Crystal record: Mg3Pd4Sn2 (P-3m1)

Mg3Pd4Sn2 was built from Mg3Pd4In2 (P-3m1) by replacing In by Hg, then replacing Hg by Sn.

The geometry is from r2SCAN (our DFT code, 500 eV cutoff) under symmetry constraints. Values from the machine-learned potential PET-MAD-S 1.6 and r2SCAN-L (VASP) follow a separate relaxation.

Computing times, on virtual CPUs of a shared Intel Xeon server
Method | k-points | One run
r2SCAN (our DFT code) | 8×8×4 | 89 s on 1 CPU
r2SCAN (VASP) | 8×8×4 | not given
revTPSS (VASP) | 8×8×4 | not given
r2SCAN-L (VASP) | 8×8×4 | not given
HSE06 (our DFT code) | 8×8×4 | 60 s on 8 CPUs
HSE12s+SOC (our DFT code) | 8×8×4 | 5 min on 16 CPUs
PET-MAD-S 1.6 | n/a | under 1 s on 1 CPU
One run is the wall time to compute the 9-atom cell from scratch, at fixed geometry with those k-points, plus any analysis of its bands, orbitals and charges, which differs between methods.

r2SCAN-L is an orbital-free form of r2SCAN, which takes the density's Laplacian in place of the kinetic energy density. The density of states is a broadened average over interpolated bands, and can be 20% or more from the value at the Fermi level itself.

The crystal is trigonal, P-3m1 (No. 164), with a = 4.537 Å, c = 8.625 Å. Its sites are Mg 1a (0, 0, 0), 2d (1/3, 2/3, 0.424); Pd 2c (0, 0, 0.334), 2d (1/3, 2/3, 0.105); Sn 2d (2/3, 1/3, 0.216).

Formation energy (eV/atom): r2SCAN gives −0.615, PET-MAD-S 1.6 gives −0.609, r2SCAN-L gives −0.560
Volume per atom (Å³): r2SCAN gives 17.09, PET-MAD-S 1.6 gives 16.99, r2SCAN-L gives 17.31
Bulk modulus (GPa): PET-MAD-S 1.6 gives 96
Density of states at E_F (states/eV per atom): r2SCAN gives 0.29, r2SCAN-L gives 0.30

It has no band gap in r2SCAN. It has none in HSE06 or HSE12s+SOC either.

At 0 K, PET-MAD-S 1.6 finds no imaginary vibration in a supercell of 72 atoms.